Crystal record: TaPbPtSe6 (Cm)

This crystal was derived from TaSnPtSe6 (Cm; itself made from SnSe2 by substitution) by replacing Sn by Pb.

How was it computed?
We optimised the atoms and lattice with plane-wave r2SCAN+rVV10 in VASP, keeping the symmetry. We then ran the hybrid HSE06 (VASP) on the result. For comparison we relaxed it with rev-vdW-DF2 (VASP).

Computing times, on virtual CPUs of a shared AMD EPYC server
Method | k-points | One run
r2SCAN+rVV10 (VASP) | 9×9×4 | 4 min on 12 CPUs
rev-vdW-DF2 (VASP) | 9×9×4 | 2.5 min on 6 CPUs
SCAN+rVV10 (VASP) | 9×9×4 | 6.7 min on 8 CPUs
HSE06 (VASP) | 8×8×4 | 55 min on 16 CPUs
One run is the wall time to compute the 9-atom cell from scratch, at fixed geometry with those k-points, plus any analysis of its bands, orbitals and charges, which differs between methods. HSE06 (VASP) takes its exact exchange from every second k-point along each axis.

An atom moved by 0.8 Å as the cell relaxed, so its bonds may not be those that it was built with. The cell's proportions changed by 41% as it relaxed. HSE06 tends to make a metal's bands too wide and its moments too large, so a GGA is often nearer to measurement. The density of states is a broadened average over interpolated bands, and can be 20% or more from the value at the Fermi level itself.

Where are the atoms?
Monoclinic, Cm (No. 8), with a = 12.039 Å, b = 3.723 Å, c = 10.906 Å, β = 111.9°
Se 2a (0.3472, 0, 0.9175), 2a (0.6508, 0, 0.0532), 2a (0.9723, 0, 0.2134), 2a (0.3688, 0, 0.4596), 2a (0.6751, 0, 0.6139), 2a (0.9980, 0, 0.7648)
Pb 2a (0.6583, 0, 0.3194)
Ta 2a (0.3303, 0, 0.6628)
Pt 2a (0.9992, 0, 0.9954)

What does the calculation predict?
Property | r2SCAN+rVV10 | HSE06 | rev-vdW-DF2
Formation energy (eV/atom) | −0.504 | n/a | −0.405
Volume per atom (Å³) | 25.19 | n/a | 25.03
Density of states at E_F (states/eV per atom) | 0.30 | 0.19 | 0.43

It has no band gap in r2SCAN+rVV10, and the states at the Fermi level are mainly Se p. It has none in HSE06 either.